Relaxed structures: Cr2Ir

In Cr2Ir, one Cr atom in 16 was replaced by Cu or Sb. All runs used one cell of 24 atoms, in which the atoms and the lattice relaxed.

Cr2Ir (Fd-3m), relaxed in MS-B86bl (VASP):
{"group": "Fd-3m", "origin": 2, "cell": {"a": 6.602}, "sites": [["Cr", "16c", 0, 0, 0], ["Ir", "8b", 0.125, 0.125, 0.625]]}

Cu substituting for Cr in Cr2Ir (Fd-3m), 1 in 16, relaxed in r2SCAN (our DFT code):
{"group": "R-3m", "cell": {"a": 9.359, "c": 11.546}, "sites": [["Cr", "9e", 0, 0.5, 0], ["Cr", "18g", 0, 0.251, 0.5], ["Cr", "18h", 0.0837, 0.1674, 0.1692], ["Cu", "3a", 0, 0, 0], ["Ir", "6c", 0, 0, 0.376], ["Ir", "18h", 0.0009, 0.5004, 0.377]]}

Cu substituting for Cr in Cr2Ir (Fd-3m), 1 in 16, relaxed in PBEsol (our DFT code):
{"group": "R-3m", "cell": {"a": 9.322, "c": 11.494}, "sites": [["Cr", "9e", 0, 0.5, 0], ["Cr", "18g", 0, 0.2511, 0.5], ["Cr", "18h", 0.0835, 0.167, 0.1694], ["Cu", "3a", 0, 0, 0], ["Ir", "6c", 0, 0, 0.3761], ["Ir", "18h", 0.0006, 0.5003, 0.3771]]}

Cu substituting for Cr in Cr2Ir (Fd-3m), 1 in 16, relaxed in MS-B86bl (VASP):
{"group": "R-3m", "cell": {"a": 9.319, "c": 11.502}, "sites": [["Cr", "9e", 0, 0.5, 0], ["Cr", "18g", 0, 0.2511, 0.5], ["Cr", "18h", 0.0838, 0.1676, 0.1693], ["Cu", "3a", 0, 0, 0], ["Ir", "6c", 0, 0, 0.376], ["Ir", "18h", 0.0009, 0.5004, 0.3769]]}

Sb substituting for Cr in Cr2Ir (Fd-3m), 1 in 16, relaxed in r2SCAN (our DFT code):
{"group": "R-3m", "cell": {"a": 9.452, "c": 11.7}, "sites": [["Cr", "9e", 0, 0.5, 0], ["Cr", "18g", 0, 0.2501, 0.5], ["Cr", "18h", 0.0876, 0.1752, 0.1746], ["Ir", "6c", 0, 0, 0.3783], ["Ir", "18h", 0.0077, 0.5038, 0.3767], ["Sb", "3a", 0, 0, 0]]}

Sb substituting for Cr in Cr2Ir (Fd-3m), 1 in 16, relaxed in PBEsol (our DFT code):
{"group": "R-3m", "cell": {"a": 9.414, "c": 11.645}, "sites": [["Cr", "9e", 0, 0.5, 0], ["Cr", "18g", 0, 0.2501, 0.5], ["Cr", "18h", 0.0873, 0.1746, 0.1749], ["Ir", "6c", 0, 0, 0.3778], ["Ir", "18h", 0.008, 0.504, 0.3769], ["Sb", "3a", 0, 0, 0]]}

Sb substituting for Cr in Cr2Ir (Fd-3m), 1 in 16, relaxed in MS-B86bl (VASP):
{"group": "R-3m", "cell": {"a": 9.417, "c": 11.649}, "sites": [["Cr", "9e", 0, 0.5, 0], ["Cr", "18g", 0, 0.25, 0.5], ["Cr", "18h", 0.0879, 0.1758, 0.1746], ["Ir", "6c", 0, 0, 0.3783], ["Ir", "18h", 0.0078, 0.5039, 0.3767], ["Sb", "3a", 0, 0, 0]]}
